MgZn3S3Te (Amm2)

MgZn3S3Te was built from Zn4S3Te (Amm2; itself made from ZnS by substitution) by replacing 25% of the Zn by Mg in an ordered pattern.

How was it computed?
Structure relaxed by PBE in the program VASP. Also run on that structure: the hybrid PBE0@PBE (GPAW). Relaxed separately: the machine-learned potential MACE-MPA-0.

Computing times, on virtual CPUs of a shared server
Method | k-points | One run
PBE (VASP) | 7×4×4 | not given
PBE0@PBE (GPAW) | 4×2×2 | 2.6 min on 2 CPUs
MACE-MPA-0 | n/a | under 1 s on 1 CPU
One run is the wall time to compute the 8-atom cell from scratch, at fixed geometry with those k-points, plus any analysis of its bands, orbitals and charges, which differs between methods.

Spin-orbit coupling is left out of the properties listed below, though the crystal holds Te. The formation energy's elemental references include the S8 molecule.

What does the calculation predict?
Property | Method and value
Band gap (eV) | PBE gives 1.12, PBE0@PBE gives 2.71
Formation energy (eV/atom) | PBE gives −0.835, MACE-MPA-0 gives −0.844
Volume per atom (Å³) | PBE gives 23.15, MACE-MPA-0 gives 23.13
Bulk modulus (GPa) | PBE gives 57, MACE-MPA-0 gives 56
Harmonic-mean electron mass (m_e) | PBE gives 0.168
Harmonic-mean hole mass (m_e) | PBE gives 0.29

In PBE the gap is direct; the valence edge is mainly Te p; the conduction edge is mainly Zn s and S s.

What is known of its stability?
At 0 K, PBE finds no imaginary vibration at the zone centre. Its PBE energy of mixing from Zn4S3Te and Mg4S3Te in the Amm2 structure is −32 meV/atom.

Where are the atoms?
data_MgZn3S3Te
_symmetry_space_group_name_H-M 'Amm2'
_symmetry_Int_Tables_number 38
_cell_length_a 4.03
_cell_length_b 8.073
_cell_length_c 11.384
_cell_angle_alpha 90
_cell_angle_beta 90
_cell_angle_gamma 90
loop_
_atom_site_label
_atom_site_fract_x
_atom_site_fract_y
_atom_site_fract_z
S1 0 0.2544 0.128
S2 0.5 0 0.8696
Mg1 0 0 0.9983
Zn1 0.5 0.2676 0.2427
Zn2 0 0 0.5173
Te1 0.5 0 0.3735